Relaxed structures: Hf3SeS5

In a sheet of Hf3SeS5, a fraction x of the Hf atoms was replaced by Zr. Every composition used one cell of 9 atoms with 3 of these sites, and the atoms and the in-plane lattice relaxed.

A sheet of Hf3SeS5, relaxed in PBEsol (GPAW):
9
Lattice="6.2652 0 0 -3.1326 5.4258 0 0 0 16.0739" pbc="T T F"
S -1.052 1.822 6.51
S 2.104 3.617 6.51
S -1.052 5.412 6.51
Hf -0.009 0.015 7.942
Hf 3.124 1.793 7.942
Hf 0.018 3.617 7.942
S 4.177 0 9.387
S 1.044 1.809 9.387
Se -2.088 3.617 9.576

A sheet of HfZr2SeS5, relaxed in PBEsol (GPAW):
9
Lattice="6.2965 0.0002 0 -3.148 5.453 0 0 0 16.098" pbc="T T F"
S 2.099 0 6.513
S 5.223 1.833 6.514
S 2.124 3.622 6.514
Zr 6.287 0.015 7.942
Zr 0.017 3.634 7.942
Hf 3.138 1.8 7.951
S 4.193 0.009 9.392
S 1.06 1.818 9.392
Se 4.194 3.629 9.582
